Relaxed structures: GeO2

Superlattices of GeO2 and TiO2 were built with (001) interfaces. Each has n planes of Ge and then n of Ti, and n was varied. Each stands free: its atoms and lattice relaxed, so the two kinds of layer share one in-plane lattice. The two pure crystals are given unstrained, in the same structure.

TiGeO4 (P21), 2 + 2 superlattice, relaxed in r2SCAN (VASP):
{"group": "P2_1", "cell": {"a": 5.584, "b": 5.129, "c": 7.416, "beta": 90.46}, "sites": [["Ge", "2a", 0.0453, 0.4214, 0.622], ["O", "2a", 0.026, 0.0861, 0.5785], ["O", "2a", 0.1486, 0.0022, 0.2045], ["O", "2a", 0.337, 0.4924, 0.6895], ["O", "2a", 0.4778, 0.4199, 0.0764], ["Ti", "2a", 0.4513, 0.078, 0.1348]]}
